Relaxed structures from a DFT study of C on Se's site in CdSe (P63mc)

They can include metastable forms and reference structures, such as a clean host or a free molecule. Learned potentials proposed many of the starting structures, and made any amorphous part.

A periodic cell (CCd24Se23, net moment 2 μB), relaxed in DD-RSH-CAM:
48
Lattice="8.6326 0 -7.0431 -4.3163 7.476 -7.0431 4.3163 7.476 7.0431" pbc="T T T"
Cd 4.351 5.008 -10.572
Cd 6.292 9.039 -10.59
Se 2.182 8.76 -8.113
Se 4.301 4.993 -7.914
Se 6.452 8.737 -7.933
Cd 6.483 6.236 -7.062
Cd 2.15 6.305 -7.101
Cd 6.46 13.647 -7.079
Cd -2.161 6.272 -6.97
Cd 4.279 9.921 -6.984
Cd 8.611 9.979 -7.04
Cd 8.456 2.436 -6.742
Se 4.312 2.487 -4.378
C 8.664 2.456 -4.39
Se 6.598 6.099 -4.399
Se 2.139 6.234 -4.426
Se 0.001 9.97 -4.439
Se 8.641 9.971 -4.385
Se 6.513 13.743 -4.427
Se -2.174 6.406 -4.318
Se 4.334 9.947 -4.349
Cd 6.662 1.384 -3.824
Cd 4.328 5.008 -3.564
Cd 8.768 4.702 -3.543
Cd -0.045 5.023 -3.478
Cd 6.514 8.628 -3.546
Cd 2.137 8.709 -3.497
Cd 10.792 8.694 -3.506
Cd 0.087 12.45 -3.545
Cd 4.359 12.482 -3.512
Cd 2.13 1.273 -3.422
Se 8.616 4.915 -0.901
Se 4.307 4.994 -0.902
Se 2.133 8.701 -0.85
Se 6.432 8.715 -0.894
Se 0.033 12.467 -0.884
Se 4.296 12.486 -0.858
Se 2.052 1.312 -0.756
Se -0.015 4.884 -0.799
Se 10.723 8.696 -0.846
Cd 4.341 2.481 -0.068
Cd 2.137 6.199 0.014
Cd 6.473 6.223 -0.021
Cd 4.291 9.981 0.007
Cd 8.56 9.977 0.013
Se 6.525 6.275 2.639
Se 2.183 6.17 2.667
Se 4.303 9.994 2.666

A periodic cell (CCd24Se23, atomic moments summing to 1.2 μB), relaxed in r2SCAN+rVV10:
48
Lattice="8.6326 0 -7.0431 -4.3163 7.476 -7.0431 4.3163 7.476 7.0431" pbc="T T T"
Cd 4.361 5.024 -10.575
Cd 6.244 9.076 -10.585
Se 2.173 8.756 -8.109
Se 4.295 4.976 -7.917
Se 6.444 8.728 -7.936
Cd 6.482 6.218 -7.064
Cd 2.154 6.299 -7.101
Cd 6.456 13.646 -7.063
Cd -2.162 6.267 -6.962
Cd 4.271 9.917 -6.981
Cd 8.601 9.977 -7.037
Cd 8.457 2.419 -6.705
Se 4.341 2.479 -4.372
C 8.653 2.485 -4.414
Se 6.617 6.099 -4.401
Se 2.147 6.244 -4.425
Se -0.025 9.973 -4.434
Se 8.642 9.982 -4.386
Se 6.511 13.753 -4.409
Se -2.169 6.436 -4.313
Se 4.328 9.956 -4.345
Cd 6.712 1.392 -3.821
Cd 8.794 4.665 -3.552
Cd 4.341 5.01 -3.573
Cd 6.517 8.626 -3.551
Cd -0.039 5.035 -3.48
Cd 2.13 8.721 -3.497
Cd 0.086 12.455 -3.539
Cd 4.355 12.491 -3.514
Cd 2.143 1.281 -3.42
Se 8.619 4.914 -0.907
Se 4.304 4.983 -0.911
Se 2.119 8.692 -0.851
Se 6.421 8.703 -0.898
Se 0.029 12.467 -0.882
Se 4.294 12.484 -0.858
Se 2.049 1.305 -0.765
Se -0.014 4.864 -0.807
Se 10.731 8.69 -0.849
Cd 4.331 2.472 -0.066
Cd 2.13 6.182 0.017
Cd 6.47 6.21 -0.027
Cd 4.279 9.974 -0.001
Cd 8.558 9.954 0.018
Se 6.521 6.284 2.635
Se 2.188 6.186 2.666
Se 4.319 10.007 2.657
Cd 2.169 8.707 3.533

A periodic cell (CCd24Se23, charge +3, atomic moments summing to 0.6 μB), relaxed in r2SCAN+rVV10:
48
Lattice="8.6326 0 -7.0431 -4.3163 7.476 -7.0431 4.3163 7.476 7.0431" pbc="T T T"
Cd 4.307 4.923 -10.387
Cd 1.687 8.498 -10.421
Se 6.328 8.802 -7.984
Se 2.154 8.703 -7.898
Se 4.305 4.956 -7.792
Cd 6.395 6.35 -7.029
Cd 8.482 9.93 -6.978
Cd 4.229 10.031 -6.977
Cd 6.471 13.668 -6.951
Cd 2.199 6.26 -6.912
Se 0.1 10.043 -4.472
Se -2.224 6.201 -4.358
Se 6.421 6.345 -4.395
Se 4.282 10.033 -4.359
Se 8.554 9.987 -4.356
Se 4.273 2.624 -4.346
Se 2.217 6.321 -4.293
Se 6.532 13.679 -4.342
Cd 10.655 8.59 -3.688
Cd 0.042 5.111 -3.584
Cd 0.078 12.489 -3.493
Cd 4.357 5.088 -3.379
Cd -1.699 8.563 -3.44
Cd 2.184 8.805 -3.378
Cd 6.401 8.803 -3.422
Cd 4.344 12.464 -3.429
Cd 8.583 5.579 -3.257
Cd 2.241 1.351 -3.215
Cd -0.678 2.776 -1.107
Se 10.403 8.564 -0.99
C 2.393 1.574 -0.908
Se -0.052 5.205 -0.9
Se -0.103 12.403 -0.872
Se 4.386 5.033 -0.769
Se 6.308 8.711 -0.79
Se 4.386 12.445 -0.765
Se 8.561 5.045 -0.749
Se 2.092 8.8 -0.739
Cd 4.335 2.515 -0.091
Cd 2.222 6.271 -0.034
Cd 8.417 9.955 0.063
Cd 2.115 13.223 0.106
Cd 4.261 9.973 0.217
Cd 6.476 6.316 0.252
Se 1.238 1.236 0.359
Se 2.181 6.098 2.6
Se 6.535 6.366 2.879
Se 4.301 9.957 2.946
